Tetragonal CdPb2S2Te from first principles

This crystal was built from MgPb2S2Te (I4/mmm; itself made from PbS by substitution) by replacing Mg by Cd.

How was it computed?
Structure relaxed by PBEsol in the program VASP. Relaxed separately: the machine-learned potential PET-OMAD-S.

Computing times, on virtual CPUs of a shared Intel Xeon server
Method | k-points | One run
PBEsol (VASP) | 9×9×9 | 2.8 min on 1 CPU
MS2 (VASP) | 9×9×9 | 4.3 min on 1 CPU
PET-OMAD-S | n/a | under 1 s on 1 CPU
One run is the wall time to compute the 6-atom cell from scratch, at fixed geometry with those k-points, plus any analysis of its bands, orbitals and charges, which differs between methods.

A machine-learned potential finds that this structure, once disturbed, distorts and gains at least 20 meV per atom. The formation energy's elemental references include the S8 molecule. The density of states is a broadened average over interpolated bands, and can be 20% or more from the value at the Fermi level itself.

What does the calculation predict?
Property | Method and value
Formation energy (eV/atom) | PBEsol gives −0.428, PET-OMAD-S gives −0.436
Volume per atom (Å³) | PBEsol gives 26.10, PET-OMAD-S gives 26.12
Bulk modulus (GPa) | PET-OMAD-S gives 51
Density of states at E_F (states/eV per atom) | PBEsol gives 0.14

It has no band gap in PBEsol, and the states at the Fermi level are mainly Te p and S p.

What is known of its stability?
At 0 K, PET-OMAD-S finds it unstable, with imaginary vibration at the zone centre (down to 37i cm⁻¹).

Where are the atoms?
The crystal is tetragonal (I4/mmm). Its primitive cell in JSON:
{"lattice_angstrom": [[0.0, -4.1849, 0.0], [-4.1849, 0.0, 0.0], [2.0925, -2.0925, -8.941]], "species": ["Cd", "S", "S", "Te", "Pb", "Pb"], "fractional": [[0.0, 0.0, 0.0], [0.8417, 0.1583, 0.3166], [0.1583, 0.8417, 0.6834], [0.5, 0.5, 0.0], [0.3267, 0.6733, 0.3465], [0.6733, 0.3267, 0.6535]]}